Relaxed structures: Sn3S2Se4

In Sn3S2Se4, every Sn atom was replaced by Ti, V, Ge or Zr. Each began in the structure of Sn3S2Se4, and the atoms and the lattice relaxed within its symmetry.

Sn3S2Se4 (P-3m1), relaxed in r2SCAN+D3(BJ):
{"group": "P-3m1", "cell": {"a": 3.77, "c": 18.402}, "sites": [["S", "2d", "1/3", "2/3", 0.9205], ["Se", "2d", "1/3", "2/3", 0.2434], ["Se", "2d", "1/3", "2/3", 0.5865], ["Sn", "1b", 0, 0, 0.5], ["Sn", "2c", 0, 0, 0.1573]]}

Ti3S2Se4 (P-3m1), relaxed in r2SCAN+D3(BJ):
{"group": "P-3m1", "cell": {"a": 3.488, "c": 17.872}, "sites": [["S", "2d", "1/3", "2/3", 0.919], ["Se", "2d", "1/3", "2/3", 0.2437], ["Se", "2d", "1/3", "2/3", 0.5862], ["Ti", "1b", 0, 0, 0.5], ["Ti", "2c", 0, 0, 0.1552]]}

Ti3S2Se4 (P-3m1), relaxed in rVV10:
{"group": "P-3m1", "cell": {"a": 3.528, "c": 18.002}, "sites": [["S", "2d", "1/3", "2/3", 0.9197], ["Se", "2d", "1/3", "2/3", 0.2446], ["Se", "2d", "1/3", "2/3", 0.5873], ["Ti", "1b", 0, 0, 0.5], ["Ti", "2c", 0, 0, 0.1544]]}

V3S2Se4 (P-3m1), spin-polarized, relaxed in rVV10:
{"group": "P-3m1", "cell": {"a": 3.363, "c": 18.25}, "sites": [["S", "2d", "1/3", "2/3", 0.9223], ["Se", "2d", "1/3", "2/3", 0.2419], ["Se", "2d", "1/3", "2/3", 0.5871], ["V", "1b", 0, 0, 0.5], ["V", "2c", 0, 0, 0.1523]]}

Ge3S2Se4 (P-3m1), relaxed in rVV10:
{"group": "P-3m1", "cell": {"a": 3.621, "c": 17.924}, "sites": [["Ge", "1b", 0, 0, 0.5], ["Ge", "2c", 0, 0, 0.1554], ["S", "2d", "1/3", "2/3", 0.922], ["Se", "2d", "1/3", "2/3", 0.242], ["Se", "2d", "1/3", "2/3", 0.5873]]}

Zr3S2Se4 (P-3m1), relaxed in rVV10:
{"group": "P-3m1", "cell": {"a": 3.781, "c": 18.193}, "sites": [["S", "2d", "1/3", "2/3", 0.9196], ["Se", "2d", "1/3", "2/3", 0.2472], ["Se", "2d", "1/3", "2/3", 0.5888], ["Zr", "1b", 0, 0, 0.5], ["Zr", "2c", 0, 0, 0.1567]]}

V3S2Se4 (P-3m1), held on the lattice of Sn3S2Se4, spin-polarized, relaxed in r2SCAN+D3(BJ):
{"group": "P-3m1", "cell": {"a": 3.77, "c": 18.402}, "sites": [["S", "2d", "1/3", "2/3", 0.8641], ["Se", "2d", "1/3", "2/3", 0.2737], ["Se", "2d", "1/3", "2/3", 0.5737], ["V", "1b", 0, 0, 0.5], ["V", "2c", 0, 0, 0.192]]}

V3S2Se4 (P-3m1), held on the lattice of Sn3S2Se4, spin-polarized, relaxed in rVV10:
{"group": "P-3m1", "cell": {"a": 3.869, "c": 17.947}, "sites": [["S", "2d", "1/3", "2/3", 0.8723], ["Se", "2d", "1/3", "2/3", 0.2661], ["Se", "2d", "1/3", "2/3", 0.576], ["V", "1b", 0, 0, 0.5], ["V", "2c", 0, 0, 0.1816]]}
